Relaxed structures: TiGeSi

In TiGeSi, every Ti atom was replaced by Mo, Ta or W. Each began in the structure of TiGeSi, and the atoms and the lattice relaxed within its symmetry.

TiGeSi (Imm2), relaxed in PBEsol (our DFT code):
{"group": "Imm2", "cell": {"a": 3.008, "b": 3.454, "c": 8.516}, "sites": [["Ge", "2a", 0, 0, 0.6669], ["Si", "2a", 0, 0, 0.3364], ["Ti", "2a", 0, 0, 0.9967]]}

TiGeSi (Imm2), relaxed in BEEF-vdW (VASP):
{"group": "Imm2", "cell": {"a": 3.038, "b": 3.489, "c": 8.607}, "sites": [["Ge", "2a", 0, 0, 0.6672], ["Si", "2a", 0, 0, 0.3369], ["Ti", "2a", 0, 0, 0.9959]]}

TiGeSi (Imm2), relaxed in LDA (Quantum ESPRESSO):
{"group": "Imm2", "cell": {"a": 2.984, "b": 3.428, "c": 8.452}, "sites": [["Ge", "2a", 0, 0, 0.6665], ["Si", "2a", 0, 0, 0.3366], ["Ti", "2a", 0, 0, 0.9969]]}

TiGeSi (Imm2), relaxed in TPSS (VASP):
{"group": "Imm2", "cell": {"a": 3.001, "b": 3.446, "c": 8.512}, "sites": [["Ge", "2a", 0, 0, 0.6677], ["Si", "2a", 0, 0, 0.3357], ["Ti", "2a", 0, 0, 0.9966]]}

TiGeSi (Imm2), relaxed in HSE06 (our DFT code):
{"group": "Imm2", "cell": {"a": 2.98, "b": 3.483, "c": 8.579}, "sites": [["Ge", "2a", 0, 0, 0.6665], ["Si", "2a", 0, 0, 0.3373], ["Ti", "2a", 0, 0, 0.9963]]}

TiGeSi (Imm2), relaxed in HISS (our DFT code):
{"group": "Imm2", "cell": {"a": 2.96, "b": 3.466, "c": 8.534}, "sites": [["Ge", "2a", 0, 0, 0.6668], ["Si", "2a", 0, 0, 0.3367], ["Ti", "2a", 0, 0, 0.9965]]}

MoGeSi (I4mm), relaxed in BEEF-vdW (VASP):
{"group": "I4mm", "cell": {"a": 3.275, "c": 8.09}, "sites": [["Ge", "2a", 0, 0, 0.6651], ["Mo", "2a", 0, 0, 0.996], ["Si", "2a", 0, 0, 0.3389]]}

MoGeSi (I4mm), relaxed in TPSS (VASP):
{"group": "I4mm", "cell": {"a": 3.242, "c": 8.022}, "sites": [["Ge", "2a", 0, 0, 0.3346], ["Mo", "2a", 0, 0, 0.0035], ["Si", "2a", 0, 0, 0.6618]]}

MoGeSi (I4mm), relaxed in HSE06 (our DFT code):
{"group": "I4mm", "cell": {"a": 3.246, "c": 7.988}, "sites": [["Ge", "2a", 0, 0, 0.3359], ["Mo", "2a", 0, 0, 0.0036], ["Si", "2a", 0, 0, 0.6605]]}

MoGeSi (I4mm), relaxed in HISS (our DFT code):
{"group": "I4mm", "cell": {"a": 3.231, "c": 7.941}, "sites": [["Ge", "2a", 0, 0, 0.336], ["Mo", "2a", 0, 0, 0.0035], ["Si", "2a", 0, 0, 0.6605]]}

TaGeSi (I4mm), relaxed in r2SCAN (our DFT code):
{"group": "I4mm", "cell": {"a": 3.326, "c": 8.296}, "sites": [["Ge", "2a", 0, 0, 0.667], ["Si", "2a", 0, 0, 0.3355], ["Ta", "2a", 0, 0, 0.9975]]}

TaGeSi (I4mm), relaxed in BEEF-vdW (VASP):
{"group": "I4mm", "cell": {"a": 3.34, "c": 8.374}, "sites": [["Ge", "2a", 0, 0, 0.6675], ["Si", "2a", 0, 0, 0.3356], ["Ta", "2a", 0, 0, 0.9969]]}

TaGeSi (I4mm), relaxed in LDA (Quantum ESPRESSO):
{"group": "I4mm", "cell": {"a": 3.287, "c": 8.242}, "sites": [["Ge", "2a", 0, 0, 0.6668], ["Si", "2a", 0, 0, 0.3355], ["Ta", "2a", 0, 0, 0.9977]]}

TaGeSi (I4mm), relaxed in TPSS (VASP):
{"group": "I4mm", "cell": {"a": 3.303, "c": 8.313}, "sites": [["Ge", "2a", 0, 0, 0.332], ["Si", "2a", 0, 0, 0.6653], ["Ta", "2a", 0, 0, 0.0026]]}

TaGeSi (I4mm), relaxed in HSE06 (our DFT code):
{"group": "I4mm", "cell": {"a": 3.318, "c": 8.311}, "sites": [["Ge", "2a", 0, 0, 0.6669], ["Si", "2a", 0, 0, 0.3358], ["Ta", "2a", 0, 0, 0.9973]]}

TaGeSi (I4mm), relaxed in HISS (our DFT code):
{"group": "I4mm", "cell": {"a": 3.304, "c": 8.272}, "sites": [["Ge", "2a", 0, 0, 0.6671], ["Si", "2a", 0, 0, 0.3354], ["Ta", "2a", 0, 0, 0.9975]]}

WGeSi (I4mm), relaxed in BEEF-vdW (VASP):
{"group": "I4mm", "cell": {"a": 3.283, "c": 8.08}, "sites": [["Ge", "2a", 0, 0, 0.6657], ["Si", "2a", 0, 0, 0.338], ["W", "2a", 0, 0, 0.9962]]}

WGeSi (I4mm), relaxed in TPSS (VASP):
{"group": "I4mm", "cell": {"a": 3.252, "c": 8.017}, "sites": [["Ge", "2a", 0, 0, 0.6661], ["Si", "2a", 0, 0, 0.3373], ["W", "2a", 0, 0, 0.9966]]}

WGeSi (I4mm), relaxed in HSE06 (our DFT code):
{"group": "I4mm", "cell": {"a": 3.26, "c": 7.983}, "sites": [["Ge", "2a", 0, 0, 0.3352], ["Si", "2a", 0, 0, 0.6614], ["W", "2a", 0, 0, 0.0033]]}

WGeSi (I4mm), relaxed in HISS (our DFT code):
{"group": "I4mm", "cell": {"a": 3.246, "c": 7.938}, "sites": [["Ge", "2a", 0, 0, 0.3353], ["Si", "2a", 0, 0, 0.6616], ["W", "2a", 0, 0, 0.0031]]}

MoGeSi (Imm2), held on the lattice of TiGeSi, relaxed in r2SCAN (our DFT code):
{"group": "Imm2", "cell": {"a": 3.025, "b": 3.474, "c": 8.548}, "sites": [["Ge", "2a", 0, 0, 0.6628], ["Mo", "2a", 0, 0, 0.9925], ["Si", "2a", 0, 0, 0.3447]]}

MoGeSi (Imm2), held on the lattice of TiGeSi, relaxed in PBEsol (our DFT code):
{"group": "Imm2", "cell": {"a": 3.009, "b": 3.454, "c": 8.515}, "sites": [["Ge", "2a", 0, 0, 0.6633], ["Mo", "2a", 0, 0, 0.993], ["Si", "2a", 0, 0, 0.3437]]}

MoGeSi (Imm2), held on the lattice of TiGeSi, relaxed in BEEF-vdW (VASP):
{"group": "Imm2", "cell": {"a": 3.038, "b": 3.489, "c": 8.607}, "sites": [["Ge", "2a", 0, 0, 0.6639], ["Mo", "2a", 0, 0, 0.9916], ["Si", "2a", 0, 0, 0.3444]]}

MoGeSi (Imm2), held on the lattice of TiGeSi, relaxed in LDA (Quantum ESPRESSO):
{"group": "Imm2", "cell": {"a": 2.985, "b": 3.428, "c": 8.452}, "sites": [["Ge", "2a", 0, 0, 0.6633], ["Mo", "2a", 0, 0, 0.9933], ["Si", "2a", 0, 0, 0.3434]]}

MoGeSi (Imm2), held on the lattice of TiGeSi, relaxed in TPSS (VASP):
{"group": "Imm2", "cell": {"a": 3.002, "b": 3.445, "c": 8.513}, "sites": [["Ge", "2a", 0, 0, 0.6642], ["Mo", "2a", 0, 0, 0.9932], ["Si", "2a", 0, 0, 0.3426]]}

MoGeSi (Imm2), held on the lattice of TiGeSi, relaxed in HSE06 (our DFT code):
{"group": "Imm2", "cell": {"a": 2.982, "b": 3.482, "c": 8.578}, "sites": [["Ge", "2a", 0, 0, 0.6625], ["Mo", "2a", 0, 0, 0.9918], ["Si", "2a", 0, 0, 0.3457]]}

MoGeSi (Imm2), held on the lattice of TiGeSi, relaxed in HISS (our DFT code):
{"group": "Imm2", "cell": {"a": 2.961, "b": 3.466, "c": 8.533}, "sites": [["Ge", "2a", 0, 0, 0.6622], ["Mo", "2a", 0, 0, 0.9923], ["Si", "2a", 0, 0, 0.3455]]}
